Relaxed structures: Mn2FePt2Ni7

One point defect at a time was put into Mn2FePt2Ni7: Mn vacancy; Pt vacancy; Fe-on-Pt antisite. The perfect cell has 24 atoms. Its lattice was held, and the atoms relaxed.

Mn2FePt2Ni7 (Cmmm), spin-polarized, relaxed in r2SCAN:
{"group": "Cmmm", "cell": {"a": 5.155, "b": 15.502, "c": 3.61}, "sites": [["Fe", "2b", 0, 0.5, 0], ["Mn", "4i", 0, 0.1635, 0], ["Ni", "2a", 0, 0, 0], ["Ni", "4f", 0.25, 0.25, 0.5], ["Ni", "8q", 0.2468, 0.0787, 0.5], ["Pt", "4i", 0, 0.3355, 0]]}

Mn2FePt2Ni7 (Cmmm), spin-polarized, relaxed in PBEsol:
{"group": "Cmmm", "cell": {"a": 5.09, "b": 15.318, "c": 3.587}, "sites": [["Fe", "2b", 0, 0.5, 0], ["Mn", "4i", 0, 0.1632, 0], ["Ni", "2a", 0, 0, 0], ["Ni", "4f", 0.25, 0.25, 0.5], ["Ni", "8q", 0.2463, 0.0791, 0.5], ["Pt", "4i", 0, 0.335, 0]]}

A neutral Mn vacancy in Mn2FePt2Ni7 (Cmmm), 24-atom cell, spin-polarized, relaxed in r2SCAN:
23
Lattice="5.1547 0 3.6098 -5.1547 0 3.6098 2.5774 -7.7511 0" pbc="T T T"
Ni 1.322 -6.513 1.794
Ni 3.832 -6.513 1.793
Ni 1.301 -3.896 1.795
Ni 3.854 -3.896 1.794
Ni -1.271 -1.214 1.806
Ni 1.271 -1.214 1.8
Ni -2.58 -7.7 3.61
Ni 2.579 -7.75 3.61
Fe 5.145 -7.729 3.61
Pt -0.058 -5.21 3.61
Mn 2.577 -5.216 3.61
Pt 5.213 -5.193 3.61
Pt -2.576 -2.604 3.61
Mn 0.004 -2.554 3.61
Pt 2.577 -2.55 3.61
Mn 5.152 -2.528 3.61
Fe -2.569 -0.018 3.61
Ni 1.322 -6.513 5.425
Ni 3.832 -6.513 5.427
Ni 1.301 -3.896 5.425
Ni 3.854 -3.896 5.426
Ni -1.271 -1.214 5.414
Ni 1.271 -1.214 5.42

A neutral Mn vacancy in Mn2FePt2Ni7 (Cmmm), 24-atom cell, spin-polarized, relaxed in PBEsol:
23
Lattice="5.09 0 3.5874 -5.09 0 3.5874 2.545 -7.6589 0" pbc="T T T"
Ni 1.301 -6.434 1.791
Ni 3.788 -6.433 1.789
Ni 1.278 -3.839 1.793
Ni 3.812 -3.839 1.793
Ni -1.25 -1.212 1.795
Ni 1.251 -1.211 1.79
Ni -2.548 -7.622 3.587
Fe 5.081 -7.634 3.587
Mn 2.545 -5.158 3.587
Pt -0.051 -5.136 3.587
Pt 5.143 -5.121 3.587
Pt -2.544 -2.579 3.587
Mn 0.001 -2.523 3.587
Pt 2.544 -2.524 3.587
Mn 5.09 -2.496 3.587
Fe -2.538 -0.017 3.587
Ni 0.002 -0.001 3.587
Ni 1.301 -6.434 5.384
Ni 3.788 -6.433 5.386
Ni 1.278 -3.839 5.382
Ni 3.812 -3.839 5.382
Ni -1.25 -1.212 5.38
Ni 1.251 -1.211 5.385

A neutral Pt vacancy in Mn2FePt2Ni7 (Cmmm), 24-atom cell, spin-polarized, relaxed in r2SCAN:
23
Lattice="5.1547 0 3.6098 -5.1547 0 3.6098 2.5774 -7.7511 0" pbc="T T T"
Ni 1.301 -6.535 1.804
Ni 3.852 -6.535 1.802
Ni 1.307 -3.848 1.81
Ni 3.847 -3.848 1.806
Ni -1.286 -1.242 1.804
Ni 1.287 -1.241 1.808
Fe 5.151 -7.742 3.61
Pt -0.019 -5.2 3.61
Mn 2.578 -5.222 3.61
Pt 5.173 -5.174 3.61
Mn -2.579 -5.141 3.61
Mn -0.099 -2.541 3.61
Pt 2.58 -2.541 3.61
Mn 5.257 -2.522 3.61
Fe -2.575 -0.104 3.61
Ni -5.132 -0.001 3.61
Ni -0.024 -0.019 3.61
Ni 1.301 -6.535 5.416
Ni 3.852 -6.535 5.417
Ni 1.307 -3.848 5.41
Ni 3.847 -3.848 5.413
Ni -1.286 -1.242 5.416
Ni 1.287 -1.241 5.412

A neutral Pt vacancy in Mn2FePt2Ni7 (Cmmm), 24-atom cell, spin-polarized, relaxed in PBEsol:
23
Lattice="5.09 0 3.5874 -5.09 0 3.5874 2.545 -7.6589 0" pbc="T T T"
Ni 1.29 -6.45 1.79
Ni 3.799 -6.45 1.794
Ni -1.289 -3.799 1.8
Ni 1.287 -3.799 1.793
Ni -1.266 -1.237 1.797
Ni 1.268 -1.237 1.793
Ni -2.522 -7.654 3.587
Fe 5.088 -7.653 3.587
Mn 2.543 -5.16 3.587
Mn -2.546 -5.055 3.587
Pt -0.019 -5.145 3.587
Pt 5.106 -5.108 3.587
Mn -0.107 -2.512 3.587
Pt 2.548 -2.523 3.587
Mn 5.201 -2.49 3.587
Fe -2.543 -0.12 3.587
Ni -0.022 -0.015 3.587
Ni 1.29 -6.45 5.385
Ni 3.799 -6.45 5.38
Ni -1.289 -3.799 5.375
Ni 1.287 -3.799 5.382
Ni -1.266 -1.237 5.378
Ni 1.268 -1.237 5.382

A neutral Fe-on-Pt antisite in Mn2FePt2Ni7 (Cmmm), 24-atom cell, spin-polarized, relaxed in r2SCAN:
24
Lattice="5.1547 0 3.6098 -5.1547 0 3.6098 2.5774 -7.7511 0" pbc="T T T"
Ni 1.289 -1.244 1.748
Ni 1.3 -6.538 1.805
Ni 3.855 -6.538 1.805
Ni 1.302 -3.845 1.755
Ni -1.303 -3.844 1.855
Ni -1.289 -1.243 1.861
Fe 0.002 -7.729 3.61
Mn -2.578 -5.246 3.61
Pt -0.001 -5.186 3.61
Mn 2.579 -5.207 3.61
Pt 5.156 -5.193 3.61
Fe -2.578 -2.566 3.61
Mn 0.027 -2.527 3.61
Pt 2.577 -2.546 3.61
Mn 5.127 -2.536 3.61
Ni 0.002 -0.004 3.61
Fe 2.575 -0.002 3.61
Ni 5.152 -0.018 3.61
Ni 1.3 -6.538 5.414
Ni 3.855 -6.538 5.415
Ni -1.303 -3.844 5.365
Ni -1.289 -1.243 5.359
Ni 1.302 -3.845 5.465
Ni 1.289 -1.244 5.472

A neutral Fe-on-Pt antisite in Mn2FePt2Ni7 (Cmmm), 24-atom cell, spin-polarized, relaxed in PBEsol:
24
Lattice="5.09 0 3.5874 -5.09 0 3.5874 2.545 -7.6589 0" pbc="T T T"
Ni 0.003 -0.007 0
Ni 1.29 -6.452 1.79
Ni 3.8 -6.451 1.792
Ni -1.284 -3.8 1.829
Ni 1.284 -3.799 1.757
Ni -1.263 -1.235 1.828
Ni 1.264 -1.235 1.759
Mn 2.545 -5.156 3.587
Mn -2.545 -5.129 3.587
Pt -0.001 -5.13 3.587
Pt 5.092 -5.122 3.587
Fe -2.545 -2.504 3.587
Mn -0.015 -2.509 3.587
Pt 2.544 -2.53 3.587
Mn 5.103 -2.499 3.587
Fe -2.542 -0.048 3.587
Ni -0.002 -0.01 3.587
Fe 2.542 -0.001 3.587
Ni -1.284 -3.8 5.346
Ni -1.263 -1.235 5.347
Ni 1.29 -6.452 5.385
Ni 3.8 -6.451 5.383
Ni 1.284 -3.799 5.417
Ni 1.264 -1.235 5.416
